Relaxed structures: PuPt

Films of PuPt with (001) faces were cut to different thicknesses. Each has the bulk's composition, and bare surfaces. The in-plane lattice was held at the bulk's, and all atoms relaxed.

PuPt (Cmcm), spin-polarized, relaxed in PBEsol:
{"group": "Cmcm", "cell": {"a": 3.834, "b": 10.634, "c": 4.249}, "sites": [["Pt", "4c", 0, 0.4121, 0.25], ["Pu", "4c", 0, 0.1408, 0.25]]}

The (001) surface of PuPt (Cmcm), 4.2 Å film, spin-polarized, relaxed in PBEsol:
4
Lattice="5.6523 -0.0002 0 -1.3006 3.6073 0 0 0 15.1248" pbc="T T F"
Pu 3.08 3.149 6.509
Pt 0.386 2.177 6.627
Pt 3.965 1.43 8.498
Pu 1.271 0.458 8.616

The (001) surface of PuPt (Cmcm), 8.5 Å film, spin-polarized, relaxed in PBEsol:
8
Lattice="5.6523 -0.0002 0 -1.3006 3.6073 0 0 0 19.3745" pbc="T T F"
Pu 3.108 3.159 6.53
Pt 0.359 2.168 6.606
Pu 1.422 0.513 8.605
Pt 4.118 1.485 8.634
Pt 0.234 2.122 10.741
Pu 2.93 3.095 10.77
Pu 1.243 0.448 12.844
Pt 3.992 1.439 12.768

The (001) surface of PuPt (Cmcm), 12.7 Å film, spin-polarized, relaxed in PBEsol:
12
Lattice="5.6523 -0.0002 0 -1.3006 3.6073 0 0 0 23.6241" pbc="T T F"
Pu 3.105 3.157 6.528
Pt 0.357 2.167 6.615
Pu 1.426 0.514 8.613
Pt 4.121 1.486 8.631
Pt 0.226 2.12 10.747
Pu 2.944 3.1 10.755
Pu 1.408 0.508 12.87
Pt 4.126 1.488 12.877
Pt 0.231 2.121 14.993
Pu 2.926 3.093 15.011
Pt 3.994 1.44 17.01
Pu 1.247 0.45 17.097

The (001) surface of PuPt (Cmcm), 17.0 Å film, spin-polarized, relaxed in PBEsol:
16
Lattice="5.6523 -0.0002 0 -1.3006 3.6073 0 0 0 27.8738" pbc="T T F"
Pu 3.115 3.161 6.529
Pt 0.37 2.171 6.616
Pu 1.438 0.518 8.615
Pt 4.133 1.49 8.632
Pt 0.231 2.121 10.754
Pu 2.948 3.101 10.755
Pu 1.408 0.508 12.875
Pt 4.122 1.486 12.877
Pt 0.23 2.121 14.996
Pu 2.944 3.099 14.999
Pu 1.403 0.506 17.119
Pt 4.121 1.486 17.12
Pt 0.219 2.117 19.242
Pu 2.914 3.089 19.259
Pu 1.237 0.446 21.345
Pt 3.982 1.436 21.258
